Relaxed structures: GaPbIO6

In GaPbIO6, every Ga atom was replaced by Sc or In. Each began in the structure of GaPbIO6, and the atoms and the lattice relaxed within its symmetry.

GaPbIO6 (P312), relaxed in PBEsol (VASP):
{"group": "P312", "cell": {"a": 5.17, "c": 5.386}, "sites": [["Ga", "1d", "1/3", "2/3", 0.5], ["I", "1f", "2/3", "1/3", 0.5], ["O", "6l", 0.3856, 0.0129, 0.7014], ["Pb", "1a", 0, 0, 0]]}

GaPbIO6 (P312), relaxed in LDA (GPAW):
{"group": "P312", "cell": {"a": 5.182, "c": 5.283}, "sites": [["Ga", "1d", "1/3", "2/3", 0.5], ["I", "1f", "2/3", "1/3", 0.5], ["O", "6l", 0.382, 0.009, 0.7075], ["Pb", "1a", 0, 0, 0]]}

GaPbIO6 (P312), relaxed in r2SCAN+rVV10 (VASP):
{"group": "P312", "cell": {"a": 5.145, "c": 5.346}, "sites": [["Ga", "1d", "1/3", "2/3", 0.5], ["I", "1f", "2/3", "1/3", 0.5], ["O", "6l", 0.3862, 0.0144, 0.7009], ["Pb", "1a", 0, 0, 0]]}

GaPbIO6 (P312), relaxed in B3LYP (VASP):
{"group": "P312", "cell": {"a": 5.208, "c": 5.504}, "sites": [["Ga", "1d", "1/3", "2/3", 0.5], ["I", "1f", "2/3", "1/3", 0.5], ["O", "6l", 0.3877, 0.0165, 0.6949], ["Pb", "1a", 0, 0, 0]]}

ScPbIO6 (P312), relaxed in PBEsol (VASP):
{"group": "P312", "cell": {"a": 5.374, "c": 5.235}, "sites": [["I", "1f", "2/3", "1/3", 0.5], ["O", "6l", 0.3913, 0.0286, 0.7058], ["Pb", "1a", 0, 0, 0], ["Sc", "1d", "1/3", "2/3", 0.5]]}

ScPbIO6 (P312), relaxed in LDA (GPAW):
{"group": "P312", "cell": {"a": 5.354, "c": 5.145}, "sites": [["I", "1f", "2/3", "1/3", 0.5], ["O", "6l", 0.3866, 0.022, 0.7114], ["Pb", "1a", 0, 0, 0], ["Sc", "1d", "1/3", "2/3", 0.5]]}

ScPbIO6 (P312), relaxed in r2SCAN+rVV10 (VASP):
{"group": "P312", "cell": {"a": 5.367, "c": 5.176}, "sites": [["I", "1f", "2/3", "1/3", 0.5], ["O", "6l", 0.3924, 0.0314, 0.7065], ["Pb", "1a", 0, 0, 0], ["Sc", "1d", "1/3", "2/3", 0.5]]}

ScPbIO6 (P312), relaxed in B3LYP (VASP):
{"group": "P312", "cell": {"a": 5.414, "c": 5.368}, "sites": [["I", "1f", "2/3", "1/3", 0.5], ["O", "6l", 0.3936, 0.032, 0.699], ["Pb", "1a", 0, 0, 0], ["Sc", "1d", "1/3", "2/3", 0.5]]}

InPbIO6 (P312), relaxed in PBEsol (VASP):
{"group": "P312", "cell": {"a": 5.438, "c": 5.227}, "sites": [["I", "1f", "2/3", "1/3", 0.5], ["In", "1d", "1/3", "2/3", 0.5], ["O", "6l", 0.3904, 0.0358, 0.7092], ["Pb", "1a", 0, 0, 0]]}

InPbIO6 (P312), relaxed in LDA (GPAW):
{"group": "P312", "cell": {"a": 5.424, "c": 5.119}, "sites": [["I", "1f", "2/3", "1/3", 0.5], ["In", "1d", "1/3", "2/3", 0.5], ["O", "6l", 0.3856, 0.0293, 0.715], ["Pb", "1a", 0, 0, 0]]}

InPbIO6 (P312), relaxed in r2SCAN+rVV10 (VASP):
{"group": "P312", "cell": {"a": 5.423, "c": 5.164}, "sites": [["I", "1f", "2/3", "1/3", 0.5], ["In", "1d", "1/3", "2/3", 0.5], ["O", "6l", 0.3915, 0.0376, 0.7095], ["Pb", "1a", 0, 0, 0]]}

InPbIO6 (P312), relaxed in B3LYP (VASP):
{"group": "P312", "cell": {"a": 5.477, "c": 5.361}, "sites": [["I", "1f", "2/3", "1/3", 0.5], ["In", "1d", "1/3", "2/3", 0.5], ["O", "6l", 0.3929, 0.0386, 0.7017], ["Pb", "1a", 0, 0, 0]]}

InPbIO6 (P312), relaxed in HSE06 (VASP):
{"group": "P312", "cell": {"a": 5.417, "c": 5.308}, "sites": [["I", "1f", "2/3", "1/3", 0.5], ["In", "1d", "1/3", "2/3", 0.5], ["O", "6l", 0.393, 0.0393, 0.702], ["Pb", "1a", 0, 0, 0]]}

ScPbIO6 (P312), held on the lattice of GaPbIO6, relaxed in r2SCAN (VASP):
{"group": "P312", "cell": {"a": 5.157, "c": 5.43}, "sites": [["I", "1f", "2/3", "1/3", 0.5], ["O", "6l", 0.3847, 0.0291, 0.7012], ["Pb", "1a", 0, 0, 0], ["Sc", "1d", "1/3", "2/3", 0.5]]}

ScPbIO6 (P312), held on the lattice of GaPbIO6, relaxed in PBEsol (VASP):
{"group": "P312", "cell": {"a": 5.17, "c": 5.386}, "sites": [["I", "1f", "2/3", "1/3", 0.5], ["O", "6l", 0.384, 0.0262, 0.7044], ["Pb", "1a", 0, 0, 0], ["Sc", "1d", "1/3", "2/3", 0.5]]}

ScPbIO6 (P312), held on the lattice of GaPbIO6, relaxed in LDA (GPAW):
{"group": "P312", "cell": {"a": 5.182, "c": 5.282}, "sites": [["I", "1f", "2/3", "1/3", 0.5], ["O", "6l", 0.3808, 0.0199, 0.7104], ["Pb", "1a", 0, 0, 0], ["Sc", "1d", "1/3", "2/3", 0.5]]}

ScPbIO6 (P312), held on the lattice of GaPbIO6, relaxed in r2SCAN+rVV10 (VASP):
{"group": "P312", "cell": {"a": 5.145, "c": 5.346}, "sites": [["I", "1f", "2/3", "1/3", 0.5], ["O", "6l", 0.3844, 0.0287, 0.7046], ["Pb", "1a", 0, 0, 0], ["Sc", "1d", "1/3", "2/3", 0.5]]}

ScPbIO6 (P312), held on the lattice of GaPbIO6, relaxed in B3LYP (VASP):
{"group": "P312", "cell": {"a": 5.208, "c": 5.505}, "sites": [["I", "1f", "2/3", "1/3", 0.5], ["O", "6l", 0.3863, 0.0297, 0.6978], ["Pb", "1a", 0, 0, 0], ["Sc", "1d", "1/3", "2/3", 0.5]]}

ScPbIO6 (P312), held on the lattice of GaPbIO6, relaxed in HSE06 (VASP):
{"group": "P312", "cell": {"a": 5.146, "c": 5.459}, "sites": [["I", "1f", "2/3", "1/3", 0.5], ["O", "6l", 0.3855, 0.0306, 0.6981], ["Pb", "1a", 0, 0, 0], ["Sc", "1d", "1/3", "2/3", 0.5]]}
